Relaxed structures from a DFT study of interstitial Al in GeTe (R3m)

They can include metastable forms and reference structures, such as a clean host or a free molecule. Learned potentials proposed many of the starting structures, and made any amorphous part.

A periodic cell (AlGe50Te50, charge +2, atomic moments summing to 0.5 μB), relaxed in r2SCAN+rVV10:
101
Lattice="10.4285 -6.0209 -7.205 0 12.0418 -7.205 10.4285 6.0209 7.205" pbc="T T T"
Ge 12.529 7.178 -10.851
Ge 10.433 3.537 -10.847
Ge 8.345 7.202 -10.781
Te 16.71 9.695 -9.525
Te 10.43 -1.14 -9.39
Te 8.346 2.456 -9.363
Te 12.536 2.463 -9.368
Te 10.446 6.08 -9.36
Te 14.612 6.087 -9.396
Te 4.177 9.725 -9.383
Te 12.528 9.72 -9.37
Te 6.239 6.078 -9.342
Te 8.347 9.751 -9.31
Al 18.88 10.845 -8.168
Ge 10.426 1.138 -7.254
Ge 12.528 4.762 -7.253
Ge 6.258 8.336 -7.267
Ge 10.454 8.32 -7.27
Ge 14.614 8.377 -7.3
Ge 8.365 11.914 -7.289
Ge 12.521 11.987 -7.257
Ge 8.348 4.73 -7.244
Ge 16.612 12.091 -7.045
Te 10.435 -3.531 -5.771
Te 8.354 0.046 -5.777
Te 12.521 0.064 -5.77
Te 6.251 3.657 -5.76
Te 10.434 3.666 -5.776
Te 14.617 3.678 -5.775
Te 4.147 7.289 -5.803
Te 8.346 7.268 -5.777
Te 12.544 7.278 -5.795
Te 16.693 7.295 -5.796
Te 2.111 10.914 -5.77
Te 6.267 10.889 -5.79
Te 10.441 10.871 -5.8
Te 14.56 10.894 -5.714
Te 18.69 10.958 -5.445
Ge 14.564 -1.197 -3.706
Ge 16.634 2.366 -3.707
Ge 2.091 5.97 -3.656
Ge 6.271 5.95 -3.662
Ge 10.445 5.956 -3.656
Ge 18.784 5.96 -3.666
Ge 8.357 9.51 -3.684
Ge 4.184 9.566 -3.66
Ge 16.72 9.563 -3.657
Ge 6.284 13.144 -3.711
Ge 10.444 13.099 -3.736
Ge 6.279 -1.208 -3.593
Ge 10.443 -1.206 -3.588
Ge 4.202 2.383 -3.639
Ge 8.367 2.37 -3.646
Ge 12.546 2.371 -3.625
Ge 14.625 5.991 -3.631
Ge 12.546 9.551 -3.627
Ge 14.611 13.194 -3.642
Te 10.489 15.695 -2.401
Te 18.779 1.303 -2.262
Te 2.057 1.255 -2.156
Te 6.26 1.303 -2.16
Te 10.448 1.292 -2.153
Te 14.625 1.269 -2.153
Te 4.164 4.88 -2.185
Te 8.35 4.882 -2.188
Te 12.534 4.884 -2.175
Te 16.702 4.882 -2.183
Te 6.264 8.48 -2.19
Te 10.423 8.479 -2.177
Te 8.357 12.114 -2.182
Te 12.516 12.095 -2.191
Te 14.58 8.473 -2.108
Ge 4.209 -0.041 -0.053
Ge 6.242 3.578 -0.064
Ge 10.473 3.58 -0.062
Ge 14.617 3.585 -0.059
Ge 18.788 3.56 -0.083
Ge 4.145 7.201 -0.072
Ge 8.361 7.2 -0.078
Ge 12.609 7.213 -0.103
Ge 16.732 7.166 -0.062
Ge 6.268 10.762 -0.071
Ge 10.451 10.761 -0.067
Ge 8.348 14.217 -0.109
Ge 12.529 14.399 -0.115
Ge 0.226 0.133 -0.05
Ge 2.108 3.6 -0.05
Ge 14.611 10.772 -0.048
Te 4.168 2.492 1.427
Te 8.351 2.46 1.375
Te 12.54 2.491 1.417
Te 6.253 6.116 1.405
Te 10.445 6.115 1.397
Te 14.623 6.091 1.422
Te 8.35 9.705 1.411
Te 12.511 9.692 1.436
Te 10.437 13.319 1.391
Te 16.699 2.519 1.464
Ge 8.404 4.724 3.157
Ge 12.635 4.838 3.435
Ge 10.495 8.392 3.483

A periodic cell (AlGe50Te50, charge +3), relaxed in r2SCAN+rVV10:
101
Lattice="10.4285 -6.0209 -7.205 0 12.0418 -7.205 10.4285 6.0209 7.205" pbc="T T T"
Ge 12.532 7.232 -10.858
Ge 10.471 3.595 -10.837
Ge 8.35 7.246 -10.839
Te 16.639 9.619 -9.515
Te 10.44 -1.202 -9.391
Te 8.351 2.41 -9.391
Te 12.543 2.404 -9.363
Te 6.258 6.024 -9.393
Te 10.442 6.022 -9.401
Te 14.612 6.016 -9.389
Te 8.352 9.649 -9.366
Te 12.517 9.648 -9.393
Te 4.181 9.652 -9.395
Al 18.78 10.775 -8.379
Ge 6.302 1.223 -7.254
Ge 14.542 1.236 -7.259
Ge 12.505 4.834 -7.251
Ge 14.589 8.43 -7.279
Ge 8.349 11.957 -7.267
Ge 10.4 1.224 -7.25
Ge 8.349 4.821 -7.249
Ge 6.256 8.404 -7.241
Ge 10.44 8.397 -7.245
Te 10.45 -3.571 -5.772
Te 8.349 0 -5.793
Te 12.504 0.017 -5.782
Te 6.268 3.625 -5.786
Te 10.432 3.626 -5.783
Te 14.59 3.619 -5.776
Te 4.17 7.232 -5.79
Te 8.347 7.231 -5.783
Te 12.527 7.232 -5.788
Te 16.671 7.197 -5.784
Te 2.133 10.831 -5.774
Te 6.271 10.829 -5.784
Te 10.428 10.824 -5.782
Te 14.559 10.831 -5.769
Te 18.774 10.851 -5.735
Ge 14.505 -1.113 -3.71
Ge 16.6 2.437 -3.687
Ge 18.779 6.016 -3.651
Ge 6.284 13.131 -3.692
Ge 10.408 13.127 -3.694
Ge 6.276 -1.185 -3.621
Ge 10.426 -1.185 -3.622
Ge 4.226 2.432 -3.639
Ge 8.349 2.425 -3.642
Ge 12.472 2.435 -3.636
Ge 2.111 6.009 -3.62
Ge 6.277 6.015 -3.636
Ge 10.419 6.015 -3.635
Ge 14.59 6.015 -3.613
Ge 4.193 9.623 -3.623
Ge 8.348 9.565 -3.633
Ge 12.507 9.617 -3.619
Ge 16.659 9.616 -3.628
Ge 14.593 13.255 -3.647
Te 18.782 1.227 -2.284
Te 10.489 15.635 -2.312
Te 2.118 1.222 -2.166
Te 6.274 1.221 -2.171
Te 10.423 1.222 -2.174
Te 14.581 1.224 -2.169
Te 4.194 4.825 -2.173
Te 8.349 4.818 -2.177
Te 12.504 4.828 -2.166
Te 16.689 4.819 -2.183
Te 6.271 8.418 -2.167
Te 10.425 8.417 -2.166
Te 14.587 8.427 -2.151
Te 8.349 12.021 -2.165
Te 12.513 12.035 -2.184
Ge 10.446 3.605 -0.055
Ge 18.775 3.618 -0.072
Ge 8.347 7.249 -0.058
Ge 12.581 7.26 -0.054
Ge 12.536 14.447 -0.077
Ge 4.212 0.01 -0.037
Ge 12.481 0.014 -0.035
Ge 0.203 0.113 -0.003
Ge 16.49 0.11 -0.003
Ge 2.114 3.635 -0.04
Ge 6.249 3.606 -0.049
Ge 14.585 3.641 -0.037
Ge 6.245 10.794 -0.032
Ge 10.455 10.792 -0.04
Ge 14.625 10.857 -0.044
Ge 8.348 14.179 -0.034
Te 4.182 2.416 1.424
Te 8.349 2.394 1.394
Te 12.516 2.421 1.422
Te 16.675 2.448 1.436
Te 6.252 6.037 1.402
Te 10.446 6.037 1.397
Te 14.62 6.043 1.424
Te 8.352 9.628 1.424
Te 12.535 9.641 1.427
Te 10.455 13.212 1.418
Ge 8.351 4.809 3.118
Ge 12.62 4.911 3.493
Ge 10.535 8.457 3.515

A periodic cell (AlGe50Te50, charge +1), relaxed in r2SCAN+rVV10:
101
Lattice="10.4285 -6.0209 -7.205 0 12.0418 -7.205 10.4285 6.0209 7.205" pbc="T T T"
Ge 10.413 3.59 -10.839
Ge 8.342 7.2 -10.832
Ge 12.575 7.202 -10.826
Te 10.434 -1.194 -9.465
Te 8.341 2.355 -9.389
Te 12.543 2.419 -9.389
Te 6.272 5.994 -9.361
Te 10.445 6.005 -9.382
Te 14.611 6.025 -9.368
Te 4.179 9.629 -9.367
Te 8.355 9.641 -9.365
Te 12.55 9.637 -9.368
Te 16.704 9.618 -9.405
Ge 12.51 4.836 -7.27
Ge 2.139 8.433 -7.259
Ge 10.417 8.443 -7.274
Ge 14.6 8.446 -7.275
Ge 8.376 11.981 -7.251
Ge 10.459 1.244 -7.204
Ge 4.212 4.813 -7.224
Ge 8.361 4.825 -7.236
Ge 6.314 8.433 -7.246
Ge 16.681 12.014 -7.216
Ge 6.262 1.147 -7.059
Te 10.458 -3.618 -5.872
Te 12.55 0 -5.776
Te 10.452 3.644 -5.766
Te 14.6 3.614 -5.83
Te 4.187 7.233 -5.765
Te 8.361 7.232 -5.78
Te 12.493 7.257 -5.823
Te 16.698 7.253 -5.825
Te 2.108 10.834 -5.774
Te 6.279 10.828 -5.785
Te 10.444 10.83 -5.786
Te 14.598 10.824 -5.776
Te 18.793 10.831 -5.775
Te 6.277 3.671 -5.718
Te 8.454 0.161 -5.571
Ge 16.684 2.307 -3.862
Ge 18.861 6.075 -3.859
Ge 14.46 6.113 -3.797
Ge 2.277 6.108 -3.726
Ge 6.267 -1.199 -3.605
Ge 10.46 -1.173 -3.617
Ge 14.608 -1.17 -3.634
Ge 4.198 2.415 -3.633
Ge 8.369 2.407 -3.622
Ge 12.554 2.423 -3.637
Ge 6.335 6.028 -3.626
Ge 10.455 6.025 -3.6
Ge 4.2 9.643 -3.626
Ge 8.359 9.645 -3.632
Ge 12.553 9.631 -3.61
Ge 16.713 9.604 -3.635
Ge 6.277 13.232 -3.633
Ge 10.479 13.202 -3.636
Ge 14.632 13.239 -3.628
Te 16.668 4.827 -2.747
Te 18.775 1.206 -2.258
Te 2.104 1.201 -2.189
Te 6.269 1.222 -2.162
Te 10.465 1.227 -2.15
Te 14.649 1.244 -2.19
Te 12.549 4.824 -2.17
Te 4.211 4.852 -2.18
Te 10.444 8.444 -2.166
Te 14.621 8.409 -2.169
Te 6.276 8.456 -2.169
Te 8.35 12.038 -2.17
Te 10.433 15.615 -2.188
Te 8.376 4.856 -2.127
Te 12.524 12.019 -2.144
Al 19.365 3.274 -0.625
Ge 2.183 3.629 -0.065
Ge 6.292 3.58 -0.058
Ge 17.297 4.498 -0.1
Ge 4.183 7.213 -0.081
Ge 8.367 7.189 -0.091
Ge 6.292 10.835 -0.06
Ge 10.475 10.863 -0.079
Ge 8.367 14.47 -0.076
Ge 10.475 17.99 -0.06
Ge 4.187 -0.004 -0.041
Ge 12.536 -0.004 -0.041
Ge 10.468 3.598 -0.023
Ge 12.514 7.243 -0.027
Ge 14.637 3.658 0.124
Te 4.192 2.405 1.424
Te 8.36 2.403 1.436
Te 6.272 5.998 1.372
Te 10.433 6.026 1.424
Te 8.378 9.636 1.367
Te 12.524 9.648 1.428
Te 10.468 13.279 1.381
Te 12.49 2.383 1.477
Te 16.612 2.269 1.596
Te 14.519 6.073 1.568
Ge 8.382 4.609 3.458
Ge 10.496 8.395 3.466
Ge 12.536 4.803 3.57

A periodic cell (AlGe50Te50, charge -1), relaxed in r2SCAN+rVV10:
101
Lattice="10.4285 -6.0209 -7.205 0 12.0418 -7.205 10.4285 6.0209 7.205" pbc="T T T"
Ge 10.432 6.059 -14.321
Ge 10.417 3.622 -10.818
Ge 12.537 7.222 -10.776
Ge 8.404 7.199 -10.733
Te 10.367 -1.084 -9.634
Te 8.309 2.401 -9.425
Te 12.503 2.388 -9.382
Te 4.138 9.628 -9.355
Te 16.657 9.638 -9.379
Te 10.459 5.958 -9.256
Te 14.619 5.991 -9.296
Te 8.319 9.628 -9.302
Te 12.5 9.641 -9.329
Te 6.176 5.965 -9.241
Al 9.587 -2.985 -7.763
Ge 10.42 1.199 -7.257
Ge 14.534 8.453 -7.269
Ge 14.525 1.156 -7.236
Ge 6.215 1.325 -7.201
Ge 8.352 4.841 -7.242
Ge 12.481 4.822 -7.243
Ge 6.282 8.44 -7.24
Ge 10.366 8.444 -7.231
Ge 16.657 12.016 -7.156
Te 12.422 -0.096 -5.821
Te 10.411 3.587 -5.763
Te 14.58 3.589 -5.789
Te 4.167 7.247 -5.776
Te 12.46 7.237 -5.781
Te 16.662 7.267 -5.83
Te 6.235 10.841 -5.762
Te 10.393 10.839 -5.754
Te 14.544 10.817 -5.751
Te 8.28 0.083 -5.739
Te 6.23 3.662 -5.742
Te 8.309 7.22 -5.739
Te 2.095 10.833 -5.732
Te 18.755 10.798 -5.743
Te 10.348 -3.793 -5.325
Ge 18.751 6.181 -3.956
Ge 16.655 2.443 -3.815
Ge 2.188 6.079 -3.764
Ge 14.469 6.091 -3.77
Ge 4.17 2.416 -3.673
Ge 12.521 2.386 -3.656
Ge 6.2 13.262 -3.657
Ge 10.465 13.279 -3.686
Ge 6.23 -1.188 -3.576
Ge 10.415 -1.207 -3.595
Ge 14.582 -1.156 -3.624
Ge 8.315 2.42 -3.589
Ge 6.222 5.999 -3.602
Ge 10.435 5.973 -3.599
Ge 4.17 9.642 -3.595
Ge 8.304 9.649 -3.599
Ge 12.455 9.641 -3.584
Ge 16.649 9.662 -3.604
Ge 14.585 13.21 -3.564
Te 16.718 4.947 -2.565
Te 2.061 1.228 -2.253
Te 18.743 1.254 -2.271
Te 14.615 1.244 -2.178
Te 12.53 4.792 -2.173
Te 14.548 8.416 -2.172
Te 8.299 12.046 -2.172
Te 10.422 15.662 -2.165
Te 6.218 1.212 -2.145
Te 10.415 1.215 -2.147
Te 4.079 4.792 -2.147
Te 8.309 4.805 -2.135
Te 6.227 8.403 -2.139
Te 10.383 8.392 -2.138
Te 12.409 12.001 -2.092
Ge 1.872 3.515 -0.267
Ge 6.232 10.867 -0.096
Ge 10.43 10.873 -0.108
Ge 14.645 10.897 -0.094
Ge 8.338 14.478 -0.103
Ge 12.538 14.494 -0.055
Ge 4.149 0.026 -0.014
Ge 8.326 -0.001 -0.01
Ge 12.491 0.052 0.01
Ge 6.174 3.583 -0.003
Ge 10.464 3.556 0.003
Ge 17.734 4.036 -0.016
Ge 8.305 7.21 -0.039
Ge 12.509 7.207 -0.041
Ge 15.142 3.697 0.083
Te 4.053 2.392 1.448
Te 6.195 5.984 1.432
Te 10.408 6 1.424
Te 8.314 9.613 1.394
Te 12.478 9.623 1.402
Te 10.437 13.289 1.363
Te 8.3 2.42 1.458
Te 12.502 2.398 1.506
Te 14.621 6.049 1.48
Te 16.652 2.129 1.833
Ge 10.466 8.48 3.334
Ge 8.352 4.755 3.534
Ge 12.514 4.795 3.532

A periodic cell (AlGe50Te50, atomic moments summing to 0.6 μB), relaxed in r2SCAN+rVV10:
101
Lattice="10.4285 -6.0209 -7.205 0 12.0418 -7.205 10.4285 6.0209 7.205" pbc="T T T"
Ge 10.434 3.61 -10.758
Ge 12.482 7.239 -10.815
Ge 8.34 7.318 -10.726
Te 16.565 9.663 -9.547
Te 10.441 -1.175 -9.364
Te 14.585 6.026 -9.379
Te 4.194 9.659 -9.382
Te 12.489 9.659 -9.382
Te 8.341 2.391 -9.264
Te 6.226 6.074 -9.261
Te 10.456 6.072 -9.258
Te 12.621 2.372 -9.245
Te 8.339 9.772 -9.241
Ge 18.769 10.513 -7.45
Ge 14.538 1.228 -7.257
Ge 14.598 8.464 -7.285
Ge 12.452 -2.425 -7.225
Ge 10.408 1.217 -7.238
Ge 4.184 4.848 -7.235
Ge 8.343 4.794 -7.214
Ge 12.498 4.849 -7.234
Ge 6.24 8.457 -7.218
Ge 10.442 8.455 -7.22
Te 10.375 -3.669 -5.798
Te 8.342 0.005 -5.772
Te 12.477 0.012 -5.775
Te 6.257 3.631 -5.757
Te 10.428 3.631 -5.754
Te 14.59 3.635 -5.76
Te 4.151 7.257 -5.772
Te 12.532 7.258 -5.772
Te 16.677 7.258 -5.782
Te 2.011 10.846 -5.807
Te 14.671 10.845 -5.808
Te 8.342 7.282 -5.723
Te 6.234 10.881 -5.746
Te 10.448 10.884 -5.747
Te 18.772 10.865 -4.909
Ge 14.511 -1.166 -3.737
Ge 16.653 2.472 -3.696
Ge 8.344 9.502 -3.713
Ge 10.484 13.249 -3.698
Ge 6.198 13.252 -3.699
Ge 6.288 -1.18 -3.612
Ge 10.389 -1.181 -3.611
Ge 4.19 2.417 -3.646
Ge 8.342 2.411 -3.618
Ge 12.494 2.414 -3.646
Ge 2.142 6.035 -3.57
Ge 6.245 6.01 -3.616
Ge 10.432 6.007 -3.614
Ge 14.537 6.033 -3.574
Ge 18.77 6.035 -3.602
Ge 4.164 9.625 -3.613
Ge 12.522 9.623 -3.612
Ge 16.676 9.634 -3.556
Ge 14.627 13.261 -3.612
Te 18.77 1.301 -2.284
Te 10.548 15.685 -2.343
Te 2.098 1.227 -2.203
Te 6.252 1.229 -2.16
Te 10.434 1.226 -2.157
Te 14.588 1.227 -2.204
Te 8.34 4.823 -2.151
Te 16.669 4.847 -2.163
Te 6.275 8.438 -2.171
Te 10.412 8.439 -2.172
Te 12.528 12.048 -2.175
Te 4.191 4.806 -2.136
Te 12.493 4.804 -2.136
Te 8.342 12.207 -2.119
Te 14.494 8.389 -2.039
Ge 16.627 0.015 -0.262
Ge 12.569 7.252 -0.056
Al 8.343 14.031 -0.072
Ge 12.512 14.485 -0.078
Ge 4.139 0.003 -0.021
Ge 8.339 0.004 -0.017
Ge 12.542 0.006 -0.025
Ge 6.256 3.633 0.008
Ge 10.424 3.634 0.005
Ge 14.656 3.6 -0.025
Ge 18.768 3.607 -0.05
Ge 8.341 7.232 -0.005
Ge 16.703 7.238 -0.032
Ge 6.226 10.828 -0.026
Ge 10.454 10.828 -0.028
Te 4.135 2.421 1.437
Te 12.549 2.422 1.433
Te 16.734 2.354 1.41
Te 14.631 6.033 1.428
Te 8.343 9.662 1.439
Te 12.521 9.658 1.444
Te 10.435 13.279 1.426
Te 8.342 2.442 1.471
Te 6.26 6.038 1.459
Te 10.422 6.04 1.456
Ge 8.34 4.87 3.436
Ge 12.599 4.857 3.468
Ge 10.459 8.492 3.509
Ge 10.48 6.03 6.939

A periodic cell (AlGe50Te50, charge +2, atomic moments summing to 0.5 μB), relaxed in r2SCAN+rVV10:
101
Lattice="10.4285 -6.0209 -7.205 0 12.0418 -7.205 10.4285 6.0209 7.205" pbc="T T T"
Ge 12.529 7.242 -10.855
Ge 10.447 3.614 -10.83
Ge 8.355 7.227 -10.836
Te 16.678 9.637 -9.522
Te 10.438 -1.195 -9.393
Te 8.353 2.412 -9.369
Te 12.542 2.406 -9.363
Te 6.255 6.042 -9.366
Te 10.448 6.037 -9.376
Te 14.615 6.029 -9.404
Te 4.189 9.661 -9.4
Te 12.522 9.661 -9.398
Te 8.353 9.709 -9.322
Al 18.87 10.764 -8.184
Ge 6.303 1.214 -7.257
Ge 10.419 1.212 -7.253
Ge 12.523 4.825 -7.253
Ge 6.255 8.414 -7.255
Ge 10.456 8.4 -7.261
Ge 14.616 8.443 -7.291
Ge 8.359 11.935 -7.303
Ge 8.353 4.814 -7.239
Te 10.441 -3.568 -5.778
Te 8.358 0.004 -5.796
Te 12.518 0.025 -5.781
Te 6.261 3.618 -5.778
Te 10.436 3.621 -5.786
Te 14.61 3.629 -5.777
Te 4.162 7.239 -5.799
Te 8.35 7.24 -5.777
Te 12.545 7.236 -5.803
Te 16.691 7.229 -5.799
Te 2.119 10.843 -5.783
Te 6.266 10.837 -5.789
Te 10.441 10.83 -5.8
Te 14.575 10.834 -5.755
Te 18.739 10.929 -5.497
Ge 14.555 -1.133 -3.707
Ge 16.64 2.428 -3.68
Ge 8.36 9.566 -3.659
Ge 10.438 13.133 -3.742
Ge 6.277 13.18 -3.712
Ge 6.291 -1.163 -3.612
Ge 10.43 -1.165 -3.611
Ge 4.216 2.442 -3.645
Ge 8.362 2.435 -3.646
Ge 12.522 2.425 -3.634
Ge 2.104 6.023 -3.635
Ge 6.278 6.018 -3.649
Ge 10.44 6.011 -3.647
Ge 14.604 6.03 -3.622
Ge 18.782 6.023 -3.643
Ge 4.188 9.623 -3.632
Ge 12.528 9.613 -3.625
Ge 16.694 9.639 -3.62
Ge 14.613 13.258 -3.644
Te 10.502 15.626 -2.379
Te 18.779 1.227 -2.26
Te 2.084 1.212 -2.156
Te 10.441 1.241 -2.171
Te 14.615 1.217 -2.166
Te 6.268 1.252 -2.173
Te 4.184 4.832 -2.181
Te 8.353 4.835 -2.184
Te 12.526 4.829 -2.173
Te 16.694 4.83 -2.186
Te 6.274 8.425 -2.186
Te 10.426 8.42 -2.177
Te 12.52 12.039 -2.199
Te 8.354 12.063 -2.179
Te 14.582 8.424 -2.137
Ge 6.254 3.63 -0.052
Ge 10.456 3.626 -0.053
Ge 18.78 3.617 -0.091
Ge 4.143 7.258 -0.059
Ge 12.579 7.258 -0.071
Ge 8.356 14.181 -0.106
Ge 12.534 14.454 -0.096
Ge 4.215 0.013 -0.049
Ge 12.516 0.014 -0.048
Ge 0.204 0.135 -0.027
Ge 14.607 3.64 -0.047
Ge 2.111 3.652 -0.043
Ge 8.355 7.253 -0.049
Ge 6.263 10.814 -0.042
Ge 10.453 10.811 -0.045
Ge 14.614 10.848 -0.044
Ge 16.59 0.09 0.074
Te 4.18 2.43 1.413
Te 8.35 2.421 1.389
Te 12.527 2.429 1.413
Te 10.449 6.049 1.401
Te 14.625 6.043 1.413
Te 6.258 6.055 1.409
Te 8.356 9.648 1.424
Te 12.522 9.646 1.428
Te 10.449 13.249 1.401
Te 16.697 2.47 1.453
Ge 8.37 4.74 3.176
Ge 12.622 4.898 3.475
Ge 10.488 8.444 3.527

A periodic cell (AlGe50Te50, charge +3), relaxed in r2SCAN+rVV10:
101
Lattice="10.4285 -6.0209 -7.205 0 12.0418 -7.205 10.4285 6.0209 7.205" pbc="T T T"
Ge 10.402 3.462 -11.285
Ge 8.283 7.157 -10.868
Ge 12.591 7.158 -10.887
Te 8.297 2.424 -9.587
Te 12.526 2.447 -9.548
Te 10.424 -1.197 -9.4
Te 6.241 6.086 -9.351
Te 10.429 6.093 -9.386
Te 14.615 6.091 -9.36
Te 4.181 9.701 -9.385
Te 8.353 9.675 -9.376
Te 12.502 9.674 -9.38
Te 16.672 9.698 -9.387
Al 10.378 3.525 -8.316
Ge 10.422 0.885 -7.386
Ge 10.435 8.388 -7.259
Ge 12.481 11.974 -7.255
Ge 6.232 8.424 -7.247
Ge 14.626 8.419 -7.245
Ge 8.365 11.975 -7.25
Ge 12.685 4.947 -7.135
Ge 8.161 4.961 -7.141
Te 10.427 -3.561 -5.778
Te 8.341 0.049 -5.841
Te 12.494 0.053 -5.846
Te 4.168 7.307 -5.769
Te 16.681 7.31 -5.771
Te 2.096 10.922 -5.786
Te 6.257 10.909 -5.766
Te 10.421 10.892 -5.769
Te 14.583 10.909 -5.774
Te 18.76 10.923 -5.787
Te 6.206 3.687 -5.744
Te 14.646 3.683 -5.736
Te 10.433 3.849 -5.676
Te 8.312 7.359 -5.741
Te 12.537 7.362 -5.737
Ge 18.776 5.819 -3.75
Ge 10.434 -1.294 -3.664
Ge 8.331 2.318 -3.664
Ge 12.528 2.321 -3.662
Ge 2.084 5.852 -3.734
Ge 14.616 5.966 -3.656
Ge 4.268 9.67 -3.701
Ge 16.566 9.674 -3.718
Ge 6.281 -1.275 -3.644
Ge 14.596 -1.273 -3.645
Ge 4.178 2.319 -3.649
Ge 16.682 2.314 -3.644
Ge 6.248 5.973 -3.65
Ge 10.435 6.038 -3.573
Ge 8.343 9.645 -3.582
Ge 12.51 9.636 -3.591
Ge 6.285 13.224 -3.632
Ge 10.429 13.222 -3.636
Ge 14.57 13.229 -3.621
Te 2.085 1.226 -2.18
Te 6.26 1.246 -2.169
Te 10.426 1.242 -2.194
Te 14.594 1.247 -2.164
Te 18.774 1.228 -2.18
Te 4.16 4.863 -2.187
Te 8.331 4.873 -2.168
Te 12.521 4.875 -2.167
Te 16.69 4.853 -2.188
Te 6.259 8.519 -2.154
Te 14.585 8.519 -2.163
Te 10.424 15.72 -2.181
Te 10.426 8.534 -2.102
Te 8.342 12.143 -2.139
Te 12.503 12.142 -2.137
Ge 16.64 -0.029 -0.052
Ge 2.091 3.512 -0.063
Ge 10.434 3.498 -0.059
Ge 18.769 3.506 -0.06
Ge 8.328 7.084 -0.068
Ge 12.535 7.097 -0.068
Ge 4.173 7.161 -0.113
Ge 16.678 7.157 -0.108
Ge 10.431 10.671 -0.061
Ge 8.322 14.406 -0.053
Ge 12.545 14.407 -0.055
Ge 4.205 -0.029 -0.046
Ge 6.265 3.546 -0.045
Ge 14.606 3.541 -0.04
Ge 6.29 10.787 -0.037
Ge 14.568 10.793 -0.038
Te 8.338 2.45 1.427
Te 12.513 2.446 1.429
Te 4.163 2.464 1.441
Te 16.686 2.458 1.444
Te 10.427 6.027 1.416
Te 6.222 6.061 1.403
Te 14.625 6.063 1.409
Te 8.34 9.643 1.424
Te 12.509 9.655 1.431
Te 10.425 13.273 1.379
Ge 8.347 4.743 3.537
Ge 12.514 4.737 3.539
Ge 10.434 8.244 3.504
Ge 10.432 5.986 7.151

A periodic cell (AlGe25Te25, charge +3), relaxed in r2SCAN+rVV10:
51
Lattice="0 0 -10.8076 10.4285 6.0209 -3.6025 0 -12.0418 -3.6025" pbc="T T T"
Te 8.377 -7.185 -16.535
Ge 8.292 -4.877 -14.4
Te 4.165 -9.628 -12.975
Te 2.081 -6.04 -12.905
Te 6.243 -6.042 -12.922
Te 4.154 -2.424 -12.933
Te 8.354 -2.413 -12.927
Te 6.279 1.24 -12.944
Te 0.114 -9.692 -12.818
Ge 6.173 -3.67 -11.067
Ge 3.929 0.079 -11.046
Ge 8.314 0.06 -11.047
Ge 4.174 -7.267 -10.878
Ge 2.062 -3.609 -10.882
Ge 6.192 3.558 -10.891
Ge 0.002 -7.242 -10.787
Te 8.401 -4.956 -9.499
Te 6.17 -1.103 -9.497
Te 4.199 -4.815 -9.384
Te 2.106 -1.181 -9.374
Te 8.37 2.396 -9.389
Te 2.131 -8.44 -9.323
Te 0.028 -4.795 -9.325
Al 8.339 -2.417 -8.883
Ge 2.301 -5.911 -7.473
Ge 0.048 -9.707 -7.447
Ge 8.302 4.55 -7.439
Ge 4.148 -9.626 -7.272
Ge 6.292 -6.052 -7.274
Ge 10.369 -6.051 -7.283
Ge 0.004 -2.458 -7.269
Ge 4.17 -2.392 -7.277
Ge 6.218 1.149 -7.277
Ge 2.125 1.137 -7.195
Ge 8.377 -2.405 -6.484
Te 0.11 -7.172 -5.855
Te 2.1 -10.825 -5.793
Te 4.228 -7.189 -5.775
Te 2.152 -3.602 -5.775
Te 6.299 3.597 -5.771
Te 0.049 -0.016 -5.737
Te 4.235 -0.016 -5.727
Te 6.238 -3.639 -5.579
Te 8.37 0.105 -5.612
Ge 2.054 -8.418 -3.651
Ge 2.015 -1.251 -3.694
Ge 0.012 -4.879 -3.65
Ge 4.086 -4.882 -3.606
Ge 6.198 -1.23 -3.6
Ge 8.325 2.455 -3.597
Te 0.01 -2.437 -2.167

A periodic cell (AlGe25Te25, charge +1), relaxed in r2SCAN+rVV10:
51
Lattice="0 0 -10.8076 10.4285 6.0209 -3.6025 0 -12.0418 -3.6025" pbc="T T T"
Te 10.412 -3.664 -16.567
Ge 8.315 -4.84 -14.457
Ge 10.415 -1.226 -14.449
Ge 8.304 2.277 -14.355
Te 2.08 -6.028 -12.96
Te 4.178 -2.387 -12.969
Te 6.216 -6.03 -12.912
Te 8.36 -2.392 -12.927
Te 6.216 1.191 -12.901
Te 8.151 4.705 -12.537
Ge 4.162 -7.213 -10.92
Ge 2.058 -3.608 -10.888
Ge 6.178 -3.628 -10.914
Ge 8.322 -0.056 -10.87
Ge 10.401 3.598 -10.856
Ge 4.151 0.003 -10.831
Ge 6.234 3.592 -10.846
Te 8.401 -4.742 -9.485
Te 2.04 -1.202 -9.363
Te 6.252 -1.212 -9.358
Te 2.096 -8.423 -9.339
Te 0.025 -4.812 -9.331
Te 4.194 -4.824 -9.336
Te 8.319 2.377 -9.307
Te 4.09 2.357 -9.206
Ge 8.486 4.893 -7.61
Ge 0.099 -9.608 -7.396
Ge 4.15 -2.42 -7.25
Ge 8.338 -2.446 -7.284
Ge 10.38 1.132 -7.308
Ge 6.272 1.182 -7.317
Ge 2.192 1.257 -7.336
Ge 2.075 -6.034 -7.239
Ge 6.133 -6 -7.145
Te 0.024 -7.235 -5.762
Te 6.217 3.585 -5.763
Te 4.142 -7.259 -5.694
Te 2.112 -3.612 -5.727
Te 6.276 -3.598 -5.729
Te 0.001 -0.001 -5.722
Te 4.189 -0.002 -5.736
Te 8.352 0.018 -5.73
Al 8.423 4.854 -4.502
Ge 2.163 -1.135 -3.799
Ge 4.115 -4.817 -3.667
Ge 4.216 2.429 -3.738
Ge 2.082 -8.46 -3.625
Ge 6.245 -1.218 -3.632
Te 0.098 -2.399 -2.288
Te 2.077 1.198 -2.149
Ge 0.207 0.11 -0.226
